Relaxed structures: MgGe2O5

In MgGe2O5, every Mg atom was replaced by Zn, Sr or Ba. Each began in the structure of MgGe2O5, and the atoms and the lattice relaxed within its symmetry.

BaGe2O5 (P-1), unstable to distortion according to a learned potential, relaxed in PBEsol (VASP):
{"group": "P-1", "cell": {"a": 5.629, "b": 5.72, "c": 7.063, "alpha": 108.97, "beta": 99.36, "gamma": 106.52}, "sites": [["Ba", "2i", 0.3565, 0.6821, 0.6873], ["Ge", "1a", 0, 0, 0], ["Ge", "1b", 0, 0, 0.5], ["Ge", "2i", 0.2928, 0.6727, 0.2006], ["O", "2i", 0.0233, 0.1309, 0.2919], ["O", "2i", 0.0704, 0.6943, 0.3524], ["O", "2i", 0.2492, 0.3406, 0.0516], ["O", "2i", 0.2723, 0.8639, 0.0495], ["O", "2i", 0.3962, 0.2011, 0.6196]]}
